Relaxed structures: Sc5CuSe6S2

In Sc5CuSe6S2, every Sc atom was replaced by Al, In or Lu. Each began in the structure of Sc5CuSe6S2, and the atoms and the lattice relaxed within its symmetry.

Sc5CuSe6S2 (R3m), relaxed in r2SCAN (VASP):
{"group": "R3m", "cell": {"a": 7.738, "c": 19.038}, "sites": [["Cu", "3a", 0, 0, 0.9871], ["S", "3a", 0, 0, 0.3908], ["S", "3a", 0, 0, 0.8658], ["Sc", "3a", 0, 0, 0.2619], ["Sc", "3a", 0, 0, 0.6299], ["Sc", "9b", 0.1744, 0.3489, 0.4567], ["Se", "9b", 0.0031, 0.5016, 0.3748], ["Se", "9b", 0.174, 0.348, 0.2066]]}

Al5CuSe6S2 (R3m), relaxed in PBEsol (VASP):
{"group": "R3m", "cell": {"a": 7.325, "c": 17.917}, "sites": [["Al", "3a", 0, 0, 0.2598], ["Al", "3a", 0, 0, 0.6326], ["Al", "9b", 0.1758, 0.3515, 0.4564], ["Cu", "3a", 0, 0, 0.9866], ["S", "3a", 0, 0, 0.3891], ["S", "3a", 0, 0, 0.8624], ["Se", "9b", 0.0085, 0.5042, 0.376], ["Se", "9b", 0.1769, 0.3538, 0.2075]]}

In5CuSe6S2 (R3m), relaxed in PBEsol (VASP):
{"group": "R3m", "cell": {"a": 7.838, "c": 19.107}, "sites": [["Cu", "3a", 0, 0, 0.9877], ["In", "3a", 0, 0, 0.2588], ["In", "3a", 0, 0, 0.6326], ["In", "9b", 0.1756, 0.3511, 0.4563], ["S", "3a", 0, 0, 0.3893], ["S", "3a", 0, 0, 0.8688], ["Se", "9b", 0.1681, 0.3362, 0.7079], ["Se", "9b", 0.1779, 0.3558, 0.2067]]}

Lu5CuSe6S2 (R3m), relaxed in PBEsol (VASP):
{"group": "R3m", "cell": {"a": 7.902, "c": 19.474}, "sites": [["Cu", "3a", 0, 0, 0.9866], ["Lu", "3a", 0, 0, 0.2632], ["Lu", "3a", 0, 0, 0.6297], ["Lu", "9b", 0.1746, 0.3491, 0.4568], ["S", "3a", 0, 0, 0.3928], ["S", "3a", 0, 0, 0.8682], ["Se", "9b", 0.1684, 0.3368, 0.707], ["Se", "9b", 0.1744, 0.3489, 0.2061]]}

In5CuSe6S2 (R3m), held on the lattice of Sc5CuSe6S2, relaxed in r2SCAN (VASP):
{"group": "R3m", "cell": {"a": 7.738, "c": 19.039}, "sites": [["Cu", "3a", 0, 0, 0.987], ["In", "3a", 0, 0, 0.2593], ["In", "3a", 0, 0, 0.6325], ["In", "9b", 0.1752, 0.3505, 0.4563], ["S", "3a", 0, 0, 0.3888], ["S", "3a", 0, 0, 0.8686], ["Se", "9b", 0.1685, 0.3371, 0.708], ["Se", "9b", 0.1769, 0.3539, 0.2069]]}

In5CuSe6S2 (R3m), held on the lattice of Sc5CuSe6S2, relaxed in PBEsol (VASP):
{"group": "R3m", "cell": {"a": 7.647, "c": 18.865}, "sites": [["Cu", "3a", 0, 0, 0.0139], ["In", "3a", 0, 0, 0.3671], ["In", "3a", 0, 0, 0.7399], ["In", "9b", 0.0173, 0.5087, 0.8772], ["S", "3a", 0, 0, 0.1312], ["S", "3a", 0, 0, 0.6103], ["Se", "9b", 0.0071, 0.5036, 0.6257], ["Se", "9b", 0.0213, 0.5107, 0.1264]]}
